Relaxed structures: CdF2

In CdF2, one Cd atom in 8 was replaced by In, Sb or Bi. All runs used one cell of 24 atoms, in which the atoms and the lattice relaxed.

In substituting for Cd in CdF2 (Fm-3m), 1 in 8, relaxed in PBE (Quantum ESPRESSO):
{"group": "Fm-3m", "cell": {"a": 10.989}, "sites": [["Cd", "4b", 0, 0, 0.5], ["Cd", "24d", 0, 0.25, 0.25], ["F", "32f", 0.1193, 0.1193, 0.1193], ["F", "32f", 0.1269, 0.1269, 0.3731], ["In", "4a", 0, 0, 0]]}

Sb substituting for Cd in CdF2 (Fm-3m), 1 in 8, relaxed in PBE (Quantum ESPRESSO):
{"group": "Fm-3m", "cell": {"a": 11.086}, "sites": [["Cd", "4b", 0, 0, 0.5], ["Cd", "24d", 0, 0.25, 0.25], ["F", "32f", 0.1216, 0.1216, 0.1216], ["F", "32f", 0.1273, 0.1273, 0.3727], ["Sb", "4a", 0, 0, 0]]}

Bi substituting for Cd in CdF2 (Fm-3m), 1 in 8, relaxed in PBE (Quantum ESPRESSO):
{"group": "Fm-3m", "cell": {"a": 11.117}, "sites": [["Bi", "4a", 0, 0, 0], ["Cd", "4b", 0, 0, 0.5], ["Cd", "24d", 0, 0.25, 0.25], ["F", "32f", 0.1233, 0.1233, 0.1233], ["F", "32f", 0.1269, 0.1269, 0.3731]]}
